Computed properties of HfTiP (P-62m)

The starting structure is a calculated one from the Alexandria database (agm002233763).

PBEsol: plane-wave DFT (our DFT code), gave the structure
HSE06: hybrid DFT (our DFT code), relaxed for itself

Computing times, on virtual CPUs of a shared AMD EPYC server
Method | k-points | One run
PBEsol (our DFT code) | 5×5×8 | 25 s on 1 CPU
r2SCAN (our DFT code) | 5×5×8 | 49 s on 1 CPU
MS-PBEl (VASP) | 5×5×8 | not given
HSE06 (our DFT code) | 5×5×8 | 51 s on 6 CPUs
HISS (our DFT code) | 5×5×8 | 63 s on 6 CPUs
One run is the wall time to compute the 9-atom cell from scratch, at fixed geometry with those k-points, plus any analysis of its bands, orbitals and charges, which differs between methods.

The formation energy's elemental references include orthorhombic P. The resistivity is only the part that phonons cause in a perfect, ordered crystal, by the Boltzmann equation with harmonic phonons and no thermal expansion. In tests, half of 74 compounds measured 1.1 to 2 times r2SCAN's value, or 1.2 to 2.1 times PBEsol's, in part from their defects. A quarter measured more, carbides often several times as much, and a few about a third less than was computed. Spin-orbit coupling is left out, and can matter with Hf: in tests with Ta, W, Re, Ir and Pt, leaving it out put the resistivity 4 to 36% low. With a mean free path under about 3 nm a real metal's resistivity begins to saturate. That is left out, and may be why PBEsol puts titanium's and vanadium's about 25% high. Vanadium's is 60% high in r2SCAN, which makes its coupling too strong. The mean over directions is the inverse of the mean conductivity, and is near a polycrystal's value. HSE06 tends to make a metal's bands too wide and its moments too large, so a GGA is often nearer to measurement.

{"space_group": "P-62m (No. 189)", "abc_angstrom": [6.72, 6.72, 3.596], "angles": [90, 90, 120], "sites": [["P", "1a", 0, 0, 0], ["P", "2d", 0.3333, 0.6667, 0.5], ["Ti", "3g", 0, 0.752, 0.5], ["Hf", "3f", 0, 0.4099, 0]]}

At 0 K, PBEsol finds no imaginary vibration in a supercell of 144 atoms.

Property | Method and value
Formation energy (eV/atom) | PBEsol gives −1.193, HSE06 gives −1.207
Volume per atom (Å³) | PBEsol gives 15.63, HSE06 gives 15.88
Resistivity from phonons at 300 K (mean over directions), in μΩ cm | PBEsol gives 92
Bulk modulus (GPa) | PBEsol gives 174

It has no band gap in PBEsol, and the states at the Fermi level are mainly Ti d and Hf d. It has none in HSE06 or HISS either.